Relaxed structures: Pt3Se4TeS

In Pt3Se4TeS, every Pt atom was replaced by Zr, Mo or Sn. Each began in the structure of Pt3Se4TeS, and the atoms and the lattice relaxed within its symmetry.

Pt3Se4TeS (Cm), relaxed in r2SCAN+rVV10 (our DFT code):
{"group": "Cm", "cell": {"a": 6.507, "b": 11.275, "c": 5.229, "beta": 90.6}, "sites": [["Pt", "2a", 0.4921, 0.5, 0.9945], ["Pt", "4b", 0.004, 0.3335, 0.9945], ["S", "2a", 0.1591, 0.5, 0.772], ["Se", "4b", 0.1674, 0.1642, 0.7463], ["Se", "4b", 0.3369, 0.3316, 0.2397], ["Te", "2a", 0.3323, 0, 0.2726]]}

Pt3Se4TeS (Cm), relaxed in optB88-vdW (VASP):
{"group": "Cm", "cell": {"a": 6.61, "b": 11.454, "c": 5.158, "beta": 90.63}, "sites": [["Pt", "2a", 0.4918, 0.5, 0.9944], ["Pt", "4b", 0.0041, 0.334, 0.9942], ["S", "2a", 0.1593, 0.5, 0.7679], ["Se", "4b", 0.1673, 0.1643, 0.7396], ["Se", "4b", 0.3374, 0.331, 0.2456], ["Te", "2a", 0.3313, 0, 0.2789]]}

Pt3Se4TeS (Cm), relaxed in vdW-DF3-opt2 (Quantum ESPRESSO):
{"group": "Cm", "cell": {"a": 6.564, "b": 11.377, "c": 5.036, "beta": 90.63}, "sites": [["Pt", "2a", 0.4913, 0.5, 0.9939], ["Pt", "4b", 0.0043, 0.3337, 0.9936], ["S", "2a", 0.1592, 0.5, 0.7645], ["Se", "4b", 0.1674, 0.1642, 0.7377], ["Se", "4b", 0.3372, 0.3311, 0.2473], ["Te", "2a", 0.3316, 0, 0.2844]]}

Pt3Se4TeS (Cm), relaxed in r2SCAN+rVV10+SOC (our DFT code):
{"group": "Cm", "cell": {"a": 6.493, "b": 11.244, "c": 5.324, "beta": 90.66}, "sites": [["Pt", "2a", 0.008, 0, 0.0056], ["Pt", "4b", 0.496, 0.1666, 0.0055], ["S", "2a", 0.3411, 0, 0.225], ["Se", "4b", 0.1629, 0.1683, 0.7633], ["Se", "4b", 0.3328, 0.3358, 0.2502], ["Te", "2a", 0.1674, 0.5, 0.7313]]}

Zr3Se4TeS (Cm), relaxed in rVV10 (our DFT code):
{"group": "Cm", "cell": {"a": 6.64, "b": 11.504, "c": 6.304, "beta": 91.19}, "sites": [["S", "2a", 0.1585, 0.5, 0.771], ["Se", "4b", 0.1631, 0.1652, 0.7407], ["Se", "4b", 0.3392, 0.3322, 0.2464], ["Te", "2a", 0.3369, 0, 0.2887], ["Zr", "2a", 0.4911, 0.5, 0.9882], ["Zr", "4b", 0.0045, 0.3328, 0.9889]]}

Zr3Se4TeS (Cm), relaxed in optB88-vdW (SIESTA):
{"group": "Cm", "cell": {"a": 6.598, "b": 11.431, "c": 6.303, "beta": 91.12}, "sites": [["S", "2a", 0.1587, 0.5, 0.7705], ["Se", "4b", 0.1635, 0.1652, 0.7424], ["Se", "4b", 0.3388, 0.3323, 0.2453], ["Te", "2a", 0.3367, 0, 0.2873], ["Zr", "2a", 0.4911, 0.5, 0.9884], ["Zr", "4b", 0.0045, 0.333, 0.9892]]}

Mo3Se4TeS (Cm), relaxed in r2SCAN+rVV10 (our DFT code):
{"group": "Cm", "cell": {"a": 5.823, "b": 10.437, "c": 6.388, "beta": 90.06}, "sites": [["Mo", "2a", 0.465, 0.5, 0.0216], ["Mo", "4b", 0.015, 0.3695, 0.0018], ["S", "2a", 0.1617, 0.5, 0.2701], ["Se", "4b", 0.1678, 0.1731, 0.2386], ["Se", "4b", 0.3444, 0.3271, 0.7656], ["Te", "2a", 0.3188, 0, 0.6963]]}

Mo3Se4TeS (Cm), relaxed in rVV10 (our DFT code):
{"group": "Cm", "cell": {"a": 5.899, "b": 10.624, "c": 6.393, "beta": 90.02}, "sites": [["Mo", "2a", 0.4679, 0.5, 0.9776], ["Mo", "4b", 0.0145, 0.3702, 0.998], ["S", "2a", 0.1622, 0.5, 0.7265], ["Se", "4b", 0.1671, 0.1734, 0.7578], ["Se", "4b", 0.344, 0.3266, 0.2376], ["Te", "2a", 0.3187, 0, 0.3091]]}

Mo3Se4TeS (Cm), relaxed in optB88-vdW (SIESTA):
{"group": "Cm", "cell": {"a": 5.888, "b": 10.552, "c": 6.409, "beta": 90.12}, "sites": [["Mo", "2a", 0.4667, 0.5, 0.0218], ["Mo", "4b", 0.0148, 0.37, 0.0026], ["S", "2a", 0.164, 0.5, 0.2737], ["Se", "4b", 0.1676, 0.1732, 0.2407], ["Se", "4b", 0.343, 0.3263, 0.763], ["Te", "2a", 0.3185, 0, 0.692]]}

Sn3Se4TeS (Cm), relaxed in r2SCAN+rVV10 (our DFT code):
{"group": "Cm", "cell": {"a": 6.665, "b": 11.545, "c": 6.31, "beta": 90.64}, "sites": [["S", "2a", 0.1647, 0.5, 0.7673], ["Se", "4b", 0.1639, 0.1667, 0.7441], ["Se", "4b", 0.336, 0.333, 0.2425], ["Sn", "2a", 0.4902, 0.5, 0.994], ["Sn", "4b", 0.0048, 0.3325, 0.9935], ["Te", "2a", 0.3358, 0, 0.2785]]}

Sn3Se4TeS (Cm), relaxed in rVV10 (our DFT code):
{"group": "Cm", "cell": {"a": 6.855, "b": 11.88, "c": 6.096, "beta": 90.32}, "sites": [["S", "2a", 0.1668, 0.5, 0.7548], ["Se", "4b", 0.1645, 0.167, 0.7289], ["Se", "4b", 0.3345, 0.3333, 0.2569], ["Sn", "2a", 0.4885, 0.5, 0.994], ["Sn", "4b", 0.0057, 0.3323, 0.9933], ["Te", "2a", 0.3352, 0, 0.293]]}

Sn3Se4TeS (Cm), relaxed in optB88-vdW (VASP):
{"group": "Cm", "cell": {"a": 6.781, "b": 11.748, "c": 6.183, "beta": 90.35}, "sites": [["S", "2a", 0.1663, 0.5, 0.759], ["Se", "4b", 0.1646, 0.1669, 0.7341], ["Se", "4b", 0.3348, 0.3332, 0.252], ["Sn", "2a", 0.4891, 0.5, 0.9939], ["Sn", "4b", 0.0054, 0.3325, 0.9934], ["Te", "2a", 0.335, 0, 0.288]]}

Sn3Se4TeS (Cm), relaxed in vdW-DF3-opt2 (Quantum ESPRESSO):
{"group": "Cm", "cell": {"a": 6.73, "b": 11.66, "c": 6.105, "beta": 90.35}, "sites": [["S", "2a", 0.1663, 0.5, 0.7556], ["Se", "4b", 0.1646, 0.1669, 0.7327], ["Se", "4b", 0.3348, 0.3332, 0.2537], ["Sn", "2a", 0.4895, 0.5, 0.9941], ["Sn", "4b", 0.0052, 0.3323, 0.9934], ["Te", "2a", 0.3351, 0, 0.2907]]}

Sn3Se4TeS (Cm), relaxed in r2SCAN+rVV10+SOC (our DFT code):
{"group": "Cm", "cell": {"a": 6.668, "b": 11.549, "c": 6.307, "beta": 90.61}, "sites": [["S", "2a", 0.1649, 0.5, 0.7672], ["Se", "4b", 0.164, 0.1667, 0.744], ["Se", "4b", 0.3358, 0.333, 0.2427], ["Sn", "2a", 0.4899, 0.5, 0.9939], ["Sn", "4b", 0.0049, 0.3325, 0.9934], ["Te", "2a", 0.3356, 0, 0.2787]]}

Sn3Se4TeS (Cm), held on the lattice of Pt3Se4TeS, relaxed in r2SCAN+rVV10 (our DFT code):
{"group": "Cm", "cell": {"a": 6.502, "b": 11.265, "c": 5.266, "beta": 90.58}, "sites": [["S", "2a", 0.1715, 0.5, 0.7243], ["Se", "4b", 0.1617, 0.1666, 0.7025], ["Se", "4b", 0.3325, 0.3324, 0.2865], ["Sn", "2a", 0.4898, 0.5, 0.9994], ["Sn", "4b", 0.005, 0.3324, 0.9899], ["Te", "2a", 0.3401, 0, 0.3184]]}

Sn3Se4TeS (Cm), held on the lattice of Pt3Se4TeS, relaxed in rVV10 (our DFT code):
{"group": "Cm", "cell": {"a": 6.66, "b": 11.543, "c": 5.192, "beta": 90.65}, "sites": [["S", "2a", 0.1682, 0.5, 0.7148], ["Se", "4b", 0.1632, 0.1671, 0.6918], ["Se", "4b", 0.3334, 0.3336, 0.2983], ["Sn", "2a", 0.4879, 0.5, 0.9958], ["Sn", "4b", 0.006, 0.3317, 0.9919], ["Te", "2a", 0.3387, 0, 0.3256]]}

Sn3Se4TeS (Cm), held on the lattice of Pt3Se4TeS, relaxed in optB88-vdW (SIESTA):
{"group": "Cm", "cell": {"a": 6.588, "b": 11.416, "c": 5.312, "beta": 90.78}, "sites": [["S", "2a", 0.1694, 0.5, 0.7151], ["Se", "4b", 0.162, 0.167, 0.6948], ["Se", "4b", 0.3331, 0.333, 0.2958], ["Sn", "2a", 0.4894, 0.5, 0.998], ["Sn", "4b", 0.0053, 0.3325, 0.9908], ["Te", "2a", 0.3405, 0, 0.324]]}
